Relaxed structures: ZnMoO4

In ZnMoO4, one O atom in 16 (2-fold site) was replaced by H, As or Br. All runs used one cell of 24 atoms, in which the atoms and the lattice relaxed.

H substituting for O (2-fold site) in ZnMoO4 (P2/c), 1 in 16, spin-polarized, relaxed in HSE06:
24
Lattice="-5.3518 -0.6284 -5.3724 4.6587 0.7625 -4.6992 4.1528 -5.3133 0.4127" pbc="T T T"
O 0.352 -1.816 -9.492
Mo 1.424 -3.734 -8.639
O 2.401 -4.965 -7.943
O 2.587 -2.022 -7.781
Zn -0.874 -1.443 -7.842
O 0.422 -3.08 -7.114
O 0.547 -0.364 -6.728
Mo 1.86 -1.514 -6.141
O -2.005 -1.437 -5.933
Zn -0.369 -4.316 -5.813
Zn 4.494 -3.806 -5.759
O 2.995 -0.434 -5.591
O -2.27 -4.018 -5.418
O 2.732 -3.145 -5.345
O 0.768 -1.968 -4.551
H 0.432 -4.44 -4.338
Zn -1.061 -1.503 -4.192
O 5.439 -3.916 -4.002
Mo 1.877 -3.444 -3.586
O 2.575 -4.985 -3.28
O 2.902 -2.094 -2.667
O 0.858 -3.115 -1.909
O 0.927 -0.242 -1.585
Mo 1.802 -1.605 -1.003

H substituting for O (2-fold site) in ZnMoO4 (P2/c), 1 in 16, spin-polarized, relaxed in PBEsol:
24
Lattice="-5.3211 -0.628 -5.3598 4.6274 0.7479 -4.6822 4.1311 -5.2806 0.406" pbc="T T T"
O 0.341 -1.822 -9.431
Mo 1.396 -3.722 -8.62
O 2.398 -4.963 -7.93
O 2.595 -2.041 -7.782
Zn -0.866 -1.429 -7.812
O 0.412 -3.063 -7.076
O 0.555 -0.345 -6.739
Mo 1.867 -1.509 -6.136
O -1.957 -1.405 -5.936
Zn -0.368 -4.297 -5.775
Zn 4.47 -3.799 -5.747
O 3.022 -0.418 -5.57
O -2.275 -3.987 -5.444
O 2.71 -3.158 -5.339
O 0.775 -1.942 -4.533
H 0.36 -4.411 -4.283
Zn -1.05 -1.511 -4.202
O 5.361 -3.919 -3.995
Mo 1.858 -3.433 -3.58
O 2.548 -4.999 -3.275
O 2.9 -2.109 -2.66
O 0.84 -3.098 -1.909
O 0.917 -0.21 -1.586
Mo 1.798 -1.595 -0.992

H substituting for O (2-fold site) in ZnMoO4 (P2/c), 1 in 16, spin-polarized, relaxed in r2SCAN:
24
Lattice="-5.3022 -0.6082 -5.3444 4.6391 0.7298 -4.6972 4.1517 -5.3082 0.3926" pbc="T T T"
O 0.367 -1.815 -9.459
Mo 1.434 -3.75 -8.621
O 2.439 -4.977 -7.918
O 2.632 -2.044 -7.771
Zn -0.828 -1.433 -7.825
O 0.436 -3.079 -7.095
O 0.588 -0.358 -6.748
Mo 1.903 -1.512 -6.128
O -1.944 -1.392 -5.912
Zn -0.353 -4.307 -5.794
Zn 4.49 -3.834 -5.776
O 3.05 -0.429 -5.552
O -2.246 -3.991 -5.423
O 2.745 -3.175 -5.343
O 0.795 -1.96 -4.543
H 0.419 -4.445 -4.326
Zn -1.016 -1.497 -4.179
O 5.386 -3.965 -4.013
Mo 1.888 -3.465 -3.577
O 2.593 -5.016 -3.245
O 2.917 -2.106 -2.67
O 0.845 -3.105 -1.919
O 0.921 -0.214 -1.627
Mo 1.798 -1.585 -1.011

As substituting for O (2-fold site) in ZnMoO4 (P2/c), 1 in 16, spin-polarized, relaxed in HSE06:
24
Lattice="-5.0216 -0.1979 -5.1576 4.6705 0.3242 -4.8061 4.5236 -6.0919 0.2435" pbc="T T T"
Mo 2.056 -3.759 -8.65
O 3.561 -4.644 -8.129
O 2.769 -2.03 -7.704
O 1.022 -3.479 -7.061
O 0.707 -0.474 -6.436
Mo 1.764 -1.792 -6.035
Zn 4.846 -4.611 -5.752
O -1.898 -0.897 -5.564
O -1.673 -3.652 -5.427
O 3.121 -1.025 -5.292
O 3.137 -3.867 -5.137
O 0.951 -2.465 -4.552
O 5.891 -2.266 -4.528
As 0.328 -5.698 -4.263
O 6.047 -4.828 -4.078
Zn 4.416 -1.241 -3.798
Mo 2.333 -4.184 -3.549
Zn -0.397 -1.261 -3.414
O 3.551 -5.384 -2.796
O 3.349 -2.435 -2.676
O 1.251 -3.791 -2.099
O 1.023 -1.049 -2.041
Zn 4.661 -4.613 -1.297
Mo 2.277 -1.943 -1.205

As substituting for O (2-fold site) in ZnMoO4 (P2/c), 1 in 16, spin-polarized, relaxed in PBEsol:
24
Lattice="-4.7754 -0.2061 -4.9983 4.6626 0.3461 -4.8733 4.3796 -6.0067 0.1473" pbc="T T T"
Mo 2.139 -3.789 -8.633
O 3.672 -4.687 -8.012
O 2.93 -2.038 -7.659
O 1.136 -3.521 -7.042
O 0.777 -0.538 -6.531
Zn 4.713 -4.558 -6.019
Mo 1.94 -1.781 -6.033
O -1.496 -3.675 -5.289
O -1.659 -0.917 -5.281
O 3.133 -3.667 -5.228
O 3.199 -0.874 -5.24
O 5.797 -2.204 -4.6
O 1.044 -2.413 -4.514
O 5.873 -4.817 -4.311
As 0.502 -5.636 -4.187
Zn 4.44 -1.148 -3.699
Mo 2.321 -4.009 -3.607
Zn -0.363 -1.211 -3.55
O 3.5 -5.252 -2.882
O 3.329 -2.345 -2.675
O 1.246 -3.662 -2.092
O 1.017 -0.92 -2.054
Zn 4.573 -4.619 -1.357
Mo 2.211 -1.915 -1.2

As substituting for O (2-fold site) in ZnMoO4 (P2/c), 1 in 16, spin-polarized, relaxed in r2SCAN:
24
Lattice="-4.8484 -0.2157 -5.0453 4.6618 0.3167 -4.8484 4.4292 -6.0479 0.1556" pbc="T T T"
Mo 2.081 -3.844 -8.641
O 3.632 -4.73 -8.034
O 2.899 -2.075 -7.658
O 1.094 -3.563 -7.063
O 0.776 -0.535 -6.513
Zn 4.71 -4.619 -5.992
Mo 1.916 -1.791 -6.034
O -1.686 -0.925 -5.363
O -1.551 -3.695 -5.334
O 3.134 -3.732 -5.212
O 3.184 -0.91 -5.239
O 5.83 -2.249 -4.574
O 1.012 -2.44 -4.538
O 5.913 -4.87 -4.273
As 0.421 -5.671 -4.23
Zn 4.449 -1.197 -3.722
Mo 2.31 -4.093 -3.602
Zn -0.361 -1.234 -3.536
O 3.514 -5.337 -2.869
O 3.361 -2.383 -2.667
O 1.251 -3.72 -2.109
O 1.042 -0.971 -2.055
Zn 4.566 -4.646 -1.355
Mo 2.264 -1.919 -1.201

Br substituting for O (2-fold site) in ZnMoO4 (P2/c), 1 in 16, spin-polarized, relaxed in HSE06:
24
Lattice="-4.5945 0.0348 -4.566 5.1103 -0.164 -5.0381 4.9629 -8.0747 -0.2924" pbc="T T T"
Mo 2.888 -5.276 -8.554
O 3.948 -6.325 -7.678
O 3.95 -3.521 -7.551
O 1.762 -4.648 -7.22
O 1.753 -1.942 -6.985
Zn 5.196 -5.536 -6.304
Mo 2.859 -3.001 -6.144
Zn 0.47 -5.255 -5.845
O 3.795 -4.699 -5.228
O 3.869 -1.946 -5.206
O -0.953 -1.841 -5.14
O 6.467 -3.484 -5.013
O 6.399 -6.318 -4.887
O -1.076 -4.511 -4.873
O 1.613 -3.658 -4.82
Br 1.504 -7.067 -4.643
Zn 0.247 -2.692 -3.755
Zn 5.138 -2.624 -3.824
Mo 2.91 -5.125 -3.56
O 3.693 -3.49 -2.775
O 3.861 -6.253 -2.728
O 1.464 -1.82 -2.362
O 1.547 -4.561 -2.29
Mo 2.441 -2.854 -1.375

Br substituting for O (2-fold site) in ZnMoO4 (P2/c), 1 in 16, spin-polarized, relaxed in PBEsol:
24
Lattice="-4.56 0.0183 -4.5701 5.0617 -0.1689 -5.0329 4.9194 -7.5694 -0.3121" pbc="T T T"
Mo 2.846 -5.029 -8.567
O 3.941 -6.086 -7.694
O 3.907 -3.286 -7.591
O 1.734 -4.421 -7.197
O 1.689 -1.704 -6.974
Zn 5.152 -5.333 -6.326
Mo 2.828 -2.785 -6.155
Zn 0.443 -5.041 -5.861
O 3.763 -4.467 -5.261
O 3.841 -1.706 -5.203
O -0.917 -1.596 -5.151
O 6.394 -3.246 -4.983
O 6.306 -6.075 -4.896
O -1.074 -4.268 -4.916
O 1.59 -3.446 -4.802
Br 1.487 -6.805 -4.635
Zn 0.25 -2.423 -3.778
Zn 5.089 -2.305 -3.829
Mo 2.89 -4.867 -3.579
O 3.663 -3.235 -2.798
O 3.86 -6.011 -2.738
O 1.411 -1.577 -2.387
O 1.548 -4.323 -2.282
Mo 2.413 -2.605 -1.376

Br substituting for O (2-fold site) in ZnMoO4 (P2/c), 1 in 16, spin-polarized, relaxed in r2SCAN (doubtful: it relaxed to a cell whose proportions differ from the given one's by over 8%):
24
Lattice="-4.5858 0.0082 -4.5891 5.0722 -0.1646 -5.0361 4.9298 -7.3805 -0.312" pbc="T T T"
Mo 2.842 -4.969 -8.582
O 3.932 -6.014 -7.698
O 3.912 -3.183 -7.589
O 1.724 -4.337 -7.238
O 1.674 -1.618 -6.978
Zn 5.159 -5.237 -6.329
Mo 2.824 -2.679 -6.164
Zn 0.429 -4.914 -5.886
O 3.773 -4.376 -5.259
O 3.814 -1.603 -5.201
O -0.941 -1.514 -5.183
O 6.397 -3.128 -5.01
O 6.333 -5.997 -4.9
O -1.093 -4.188 -4.913
O 1.576 -3.357 -4.827
Br 1.484 -6.706 -4.68
Zn 0.233 -2.34 -3.794
Zn 5.097 -2.2 -3.834
Mo 2.905 -4.788 -3.574
O 3.685 -3.15 -2.793
O 3.855 -5.932 -2.72
O 1.431 -1.479 -2.417
O 1.537 -4.23 -2.292
Mo 2.411 -2.502 -1.388
